Relaxed structures: IrAl

Hydrostatic pressure was applied to IrAl. The atoms and the lattice relaxed at each pressure.

IrAl (Pm-3m), at 2.5 GPa, relaxed in PBEsol (VASP):
{"group": "Pm-3m", "cell": {"a": 2.981}, "sites": [["Al", "1a", 0, 0, 0], ["Ir", "1b", 0.5, 0.5, 0.5]]}

IrAl (Pm-3m), at 2.5 GPa, relaxed in PBE (Quantum ESPRESSO):
{"group": "Pm-3m", "cell": {"a": 3.006}, "sites": [["Al", "1a", 0, 0, 0], ["Ir", "1b", 0.5, 0.5, 0.5]]}

IrAl (Pm-3m), at 2.5 GPa, relaxed in MS2 (VASP):
{"group": "Pm-3m", "cell": {"a": 2.976}, "sites": [["Al", "1a", 0, 0, 0], ["Ir", "1b", 0.5, 0.5, 0.5]]}

IrAl (Pm-3m), at 5 GPa, relaxed in PBEsol (VASP):
{"group": "Pm-3m", "cell": {"a": 2.971}, "sites": [["Al", "1a", 0, 0, 0], ["Ir", "1b", 0.5, 0.5, 0.5]]}

IrAl (Pm-3m), at 5 GPa, relaxed in PBE (Quantum ESPRESSO):
{"group": "Pm-3m", "cell": {"a": 2.996}, "sites": [["Al", "1a", 0, 0, 0], ["Ir", "1b", 0.5, 0.5, 0.5]]}

IrAl (Pm-3m), at 5 GPa, relaxed in MS2 (VASP):
{"group": "Pm-3m", "cell": {"a": 2.967}, "sites": [["Al", "1a", 0, 0, 0], ["Ir", "1b", 0.5, 0.5, 0.5]]}

IrAl (Pm-3m), at 10 GPa, relaxed in PBEsol (VASP):
{"group": "Pm-3m", "cell": {"a": 2.954}, "sites": [["Al", "1a", 0, 0, 0], ["Ir", "1b", 0.5, 0.5, 0.5]]}

IrAl (Pm-3m), at 10 GPa, relaxed in PBE (Quantum ESPRESSO):
{"group": "Pm-3m", "cell": {"a": 2.977}, "sites": [["Al", "1a", 0, 0, 0], ["Ir", "1b", 0.5, 0.5, 0.5]]}

IrAl (Pm-3m), at 10 GPa, relaxed in MS2 (VASP):
{"group": "Pm-3m", "cell": {"a": 2.95}, "sites": [["Al", "1a", 0, 0, 0], ["Ir", "1b", 0.5, 0.5, 0.5]]}
